Relaxed structures: Co5NiGe3Si3

In Co5NiGe3Si3, every Co atom was replaced by Ti, Ru or Ir. Each began in the structure of Co5NiGe3Si3, and the atoms and the lattice relaxed within its symmetry.

Ir5NiGe3Si3 (Imm2), held on the lattice of Co5NiGe3Si3, relaxed in PBEsol (VASP):
{"group": "Imm2", "cell": {"a": 3.989, "b": 12.034, "c": 5.635}, "sites": [["Ge", "2a", 0, 0, 0.2264], ["Ge", "4d", 0, 0.3456, 0.263], ["Ir", "2b", 0, 0.5, 0.9862], ["Ir", "4d", 0, 0.1669, 0.4976], ["Ir", "4d", 0, 0.1751, 0.004], ["Ni", "2b", 0, 0.5, 0.5125], ["Si", "2a", 0, 0, 0.7616], ["Si", "4d", 0, 0.3369, 0.7421]]}
